Relaxed structures: In2O

In In2O at 2 GPa, every In atom was replaced by Li, Na or Ag. Each began in the structure of In2O, and the atoms and the lattice relaxed at 2 GPa within its symmetry.

In2O (Pn-3m), at 2 GPa, relaxed in LDA (Quantum ESPRESSO):
{"group": "Pn-3m", "origin": 2, "cell": {"a": 4.915}, "sites": [["In", "4c", 0, 0, 0.5], ["O", "2a", 0.25, 0.25, 0.25]]}

In2O (Pn-3m), at 2 GPa, relaxed in PBE+D3(BJ) (VASP):
{"group": "Pn-3m", "origin": 2, "cell": {"a": 5.016}, "sites": [["In", "4c", 0, 0, 0.5], ["O", "2a", 0.25, 0.25, 0.25]]}

Li2O (Pn-3m), at 2 GPa, relaxed in LDA (Quantum ESPRESSO):
{"group": "Pn-3m", "origin": 2, "cell": {"a": 4.026}, "sites": [["Li", "4c", 0, 0, 0.5], ["O", "2a", 0.25, 0.25, 0.25]]}

Li2O (Pn-3m), at 2 GPa, relaxed in PBE+D3(BJ) (VASP):
{"group": "Pn-3m", "origin": 2, "cell": {"a": 4.061}, "sites": [["Li", "4c", 0, 0, 0.5], ["O", "2a", 0.25, 0.25, 0.25]]}

Na2O (Pn-3m), at 2 GPa, relaxed in LDA (Quantum ESPRESSO):
{"group": "Pn-3m", "origin": 2, "cell": {"a": 4.815}, "sites": [["Na", "4c", 0, 0, 0.5], ["O", "2a", 0.25, 0.25, 0.25]]}

Na2O (Pn-3m), at 2 GPa, relaxed in PBE+D3(BJ) (VASP):
{"group": "Pn-3m", "origin": 2, "cell": {"a": 4.891}, "sites": [["Na", "4c", 0, 0, 0.5], ["O", "2a", 0.25, 0.25, 0.25]]}

Ag2O (Pn-3m), at 2 GPa, relaxed in LDA (Quantum ESPRESSO):
{"group": "Pn-3m", "origin": 2, "cell": {"a": 4.605}, "sites": [["Ag", "4c", 0, 0, 0.5], ["O", "2a", 0.25, 0.25, 0.25]]}

Ag2O (Pn-3m), at 2 GPa, relaxed in PBE+D3(BJ) (VASP):
{"group": "Pn-3m", "origin": 2, "cell": {"a": 4.713}, "sites": [["Ag", "4c", 0, 0, 0.5], ["O", "2a", 0.25, 0.25, 0.25]]}
